Relaxed structures: NbSiC2

A uniaxial stress strained NbSiC2 along [1-100]. Positive strain is tensile. Indices refer to the conventional cell of the ordered crystal (P3m1). The atoms and the rest of the lattice relaxed, so that the only stress is the imposed one.

NbSiC2 (P3m1), -1.5% uniaxial strain along [1-100], relaxed in PBEsol (Quantum ESPRESSO):
{"group": "Cm", "cell": {"a": 5.437, "b": 3.199, "c": 16.56, "beta": 90.79}, "sites": [["C", "2a", 0.0129, 0, 0.3571], ["C", "2a", 0.1528, 0.5, 0.723], ["C", "2a", 0.1785, 0.5, 0.057], ["C", "2a", 0.3206, 0, 0.5422], ["C", "2a", 0.3444, 0, 0.2071], ["C", "2a", 0.4965, 0.5, 0.8721], ["Nb", "2a", 0.0106, 0, 0.0016], ["Nb", "2a", 0.3146, 0, 0.6662], ["Nb", "2a", 0.485, 0.5, 0.4872], ["Si", "2a", 0.1606, 0.5, 0.8374], ["Si", "2a", 0.1777, 0.5, 0.1718], ["Si", "2a", 0.3457, 0, 0.3234]]}

NbSiC2 (P3m1), -0.75% uniaxial strain along [1-100], relaxed in PBEsol (Quantum ESPRESSO):
{"group": "Cm", "cell": {"a": 5.479, "b": 3.193, "c": 16.53, "beta": 90.23}, "sites": [["C", "2a", 0.0035, 0, 0.3572], ["C", "2a", 0.1617, 0.5, 0.7227], ["C", "2a", 0.1717, 0.5, 0.0568], ["C", "2a", 0.3288, 0, 0.5418], ["C", "2a", 0.337, 0, 0.2071], ["C", "2a", 0.4991, 0.5, 0.8721], ["Nb", "2a", 0.0049, 0, 0.0016], ["Nb", "2a", 0.3265, 0, 0.6663], ["Nb", "2a", 0.4943, 0.5, 0.4878], ["Si", "2a", 0.1648, 0.5, 0.8373], ["Si", "2a", 0.1706, 0.5, 0.1719], ["Si", "2a", 0.3369, 0, 0.3236]]}

NbSiC2 (P3m1), +0.75% uniaxial strain along [1-100], relaxed in PBEsol (Quantum ESPRESSO):
{"group": "Cm", "cell": {"a": 5.563, "b": 3.183, "c": 16.47, "beta": 90.07}, "sites": [["C", "2a", 0.001, 0, 0.872], ["C", "2a", 0.1646, 0.5, 0.5411], ["C", "2a", 0.1676, 0.5, 0.2072], ["C", "2a", 0.3318, 0, 0.7222], ["C", "2a", 0.3358, 0, 0.0563], ["C", "2a", 0.5, 0.5, 0.3575], ["Nb", "2a", 0.0033, 0, 0.0018], ["Nb", "2a", 0.1638, 0.5, 0.6664], ["Nb", "2a", 0.4967, 0.5, 0.4886], ["Si", "2a", 0.1671, 0.5, 0.3241], ["Si", "2a", 0.3336, 0, 0.8372], ["Si", "2a", 0.3347, 0, 0.1719]]}

NbSiC2 (P3m1), +1.5% uniaxial strain along [1-100], relaxed in PBEsol (Quantum ESPRESSO):
{"group": "Cm", "cell": {"a": 5.604, "b": 3.178, "c": 16.438, "beta": 90.09}, "sites": [["C", "2a", 0.0018, 0, 0.8719], ["C", "2a", 0.1626, 0.5, 0.5408], ["C", "2a", 0.1683, 0.5, 0.2072], ["C", "2a", 0.3305, 0, 0.7219], ["C", "2a", 0.3386, 0, 0.0561], ["C", "2a", 0.4994, 0.5, 0.3577], ["Nb", "2a", 0.0067, 0, 0.0019], ["Nb", "2a", 0.1615, 0.5, 0.6664], ["Nb", "2a", 0.4936, 0.5, 0.489], ["Si", "2a", 0.167, 0.5, 0.3243], ["Si", "2a", 0.334, 0, 0.8371], ["Si", "2a", 0.3359, 0, 0.1719]]}

NbSiC2 (P3m1), +1.5% uniaxial strain along [1-100], other dimensions held, relaxed in PBEsol (Quantum ESPRESSO):
{"group": "Cm", "cell": {"a": 5.604, "b": 3.188, "c": 16.5, "beta": 90.0}, "sites": [["C", "2a", 0.0013, 0, 0.8719], ["C", "2a", 0.163, 0.5, 0.5408], ["C", "2a", 0.168, 0.5, 0.2072], ["C", "2a", 0.331, 0, 0.7218], ["C", "2a", 0.3382, 0, 0.0561], ["C", "2a", 0.4991, 0.5, 0.3578], ["Nb", "2a", 0.006, 0, 0.0019], ["Nb", "2a", 0.1627, 0.5, 0.6664], ["Nb", "2a", 0.4946, 0.5, 0.4891], ["Si", "2a", 0.1666, 0.5, 0.3243], ["Si", "2a", 0.3339, 0, 0.837], ["Si", "2a", 0.3355, 0, 0.1719]]}
